Relaxed structures: NaLaZr2O6

In NaLaZr2O6, every Zr atom was replaced by Sn or Hf. Each began in the structure of NaLaZr2O6, and the atoms and the lattice relaxed within its symmetry.

NaLaSn2O6 (Imm2), relaxed in PBEsol (VASP):
{"group": "Imm2", "cell": {"a": 5.684, "b": 7.969, "c": 5.681}, "sites": [["La", "2b", 0, 0.5, 0.5175], ["Na", "2a", 0, 0, 0.4854], ["O", "2a", 0, 0, 0.9031], ["O", "2b", 0, 0.5, 0.1037], ["O", "8e", 0.245, 0.3062, 0.7465], ["Sn", "4d", 0, 0.2486, 0.0022]]}

NaLaHf2O6 (Imm2), relaxed in r2SCAN (VASP):
{"group": "Imm2", "cell": {"a": 5.745, "b": 8.017, "c": 5.703}, "sites": [["Hf", "4d", 0, 0.2481, 0.0016], ["La", "2b", 0, 0.5, 0.5171], ["Na", "2a", 0, 0, 0.4881], ["O", "2a", 0, 0, 0.9118], ["O", "2b", 0, 0.5, 0.1031], ["O", "8e", 0.2435, 0.3021, 0.7442]]}

NaLaHf2O6 (Imm2), relaxed in PBEsol (VASP):
{"group": "Imm2", "cell": {"a": 5.732, "b": 7.995, "c": 5.691}, "sites": [["Hf", "4d", 0, 0.2482, 0.0019], ["La", "2b", 0, 0.5, 0.5188], ["Na", "2a", 0, 0, 0.4892], ["O", "2a", 0, 0, 0.9118], ["O", "2b", 0, 0.5, 0.1058], ["O", "8e", 0.242, 0.3031, 0.7427]]}
